Crystal record: MgTi2Pt4Zn (R-3m)

MgTi2Pt4Zn was derived from MgHf2Pt4Zn (R-3m) by replacing Hf by Ti.

Method
We optimised the atoms and lattice with plane-wave r2SCAN in our DFT code, keeping the symmetry. We then ran the hybrid HSE06 (our DFT code) on the result. For comparison we relaxed it with PBEsol (our DFT code) and the machine-learned potential PET-OMat-S.

Computing times, on virtual CPUs of a shared AMD EPYC server
Method | k-points | One run
r2SCAN (our DFT code) | 9×9×9 | 60 s on 1 CPU
r2SCAN (VASP) | 9×9×9 | not given
PBEsol (our DFT code) | 9×9×9 | 49 s on 1 CPU
MS-PBEl (VASP) | 9×9×9 | not given
r2SCAN+SOC (our DFT code) | 9×9×9 | 1.7 min on 2 CPUs
HSE06 (our DFT code) | 7×7×7 | 28 s on 8 CPUs
PET-OMat-S | n/a | under 1 s on 1 CPU
PBEsol+DMFT (w2dynamics) | 10×10×10 | not given
One run is the wall time to compute the 8-atom cell from scratch, at fixed geometry with those k-points, plus any analysis of its bands, orbitals and charges, which differs between methods. DMFT's k-points and times are for primitive cells, which can have fewer atoms, and one run covers its bands and all the iterations of its loop.

A machine-learned potential finds that this structure, once disturbed, distorts and gains at least 38 meV per atom. HSE06 tends to make a metal's bands too wide and its moments too large, so a GGA is often nearer to measurement. The density of states is a broadened average over interpolated bands, and can be 20% or more from the value at the Fermi level itself.

Structure
The crystal is trigonal (R-3m). Its primitive cell in extended XYZ format, in Å:
8
Lattice="0 0 4.4202 0 -3.828 2.2101 7.2254 1.276 -2.2101" pbc="T T T"
Mg 0 0 0
Zn 3.613 -1.276 2.21
Ti 5.389 0 0
Ti 1.837 -2.552 4.42
Pt 2.709 0 0
Pt 4.516 -2.552 4.42
Pt 0.92 -1.276 2.21
Pt 6.306 -1.276 2.21

Properties
Method | Formation energy (eV/atom) | Volume per atom (Å³) | Density of states at E_F (states/eV per atom)
r2SCAN | −0.872 | 15.28 | 0.64
HSE06 | n/a | n/a | 0.51
PBEsol | −0.790 | 15.05 | 0.70
PET-OMat-S | −0.800 | 15.61 | n/a

It has no band gap in r2SCAN, and the states at the Fermi level are mainly Ti d and Pt d. It has none in HSE06 either. Dynamical mean-field theory (PBEsol+DMFT in w2dynamics; U = 3.7 eV and J = 0.57 eV on Ti d) describes the paramagnet at 600 K. Such results depend on U and J. The paramagnet is a Fermi liquid. It has a mass enhancement of 1.1 and no large unscreened d moment.

Stability
At 0 K, PET-OMat-S finds it unstable, with imaginary vibration in a supercell of 32 atoms (down to 26i cm⁻¹).